Computed properties of Ga2Sb2S3Te3 (Cm)

Ga2Sb2S3Te3 was derived from Bi2Sb2S3Te3 (Cm; itself made from Bi2Te3 by substitution) by replacing Bi by Ga.

We optimised the atoms and lattice with plane-wave PBE+D3(BJ) in VASP, keeping the symmetry. We then ran LAK (VASP) on the result. For comparison we relaxed it with the machine-learned potential PET-OMat-S+D3(BJ).

Computing times, on virtual CPUs of a shared server
Method | k-points | One run
PBE+D3(BJ) (VASP) | 7×4×7 | 3.6 min on 2 CPUs
LAK (VASP) | 7×4×7 | 5.4 min on 4 CPUs
PET-OMat-S+D3(BJ) | n/a | under 1 s on 1 CPU
One run is the wall time to compute the 10-atom cell from scratch, at fixed geometry with those k-points, plus any analysis of its bands, orbitals and charges, which differs between methods.

An atom moved by 1.2 Å as the cell relaxed, so its bonds may not be those that it was built with. The cell's proportions changed by 30% as it relaxed. Spin-orbit coupling is left out of the properties listed below, though the crystal holds Te. The formation energy's elemental references include the S8 molecule.

The crystal is monoclinic, Cm (No. 8), with a = 21.104 Å, b = 3.985 Å, c = 6.524 Å, β = 92.6°. Its sites are S 2a (0.0354, 0, 0.026), 2a (0.6774, 0, 0.075), 2a (0.8223, 0, 0.447); Sb 2a (0.9119, 0, 0.728), 2a (0.5896, 0, 0.789); Te 2a (0.1729, 0, 0.589), 2a (0.3208, 0, 0.906), 2a (0.4779, 0, 0.443); Ga 2a (0.3623, 0, 0.285), 2a (0.1294, 0, 0.212).

At 0 K, PET-OMat-S+D3(BJ) finds no imaginary vibration in a supercell of 80 atoms.

Method | Band gap (eV) | Formation energy (eV/atom) | Volume per atom (Å³) | Bulk modulus (GPa)
PBE+D3(BJ) | 0.03 | −0.311 | 27.40 | n/a
PET-OMat-S+D3(BJ) | n/a | −0.318 | 27.23 | 25
LAK | 0.24 | n/a | n/a | n/a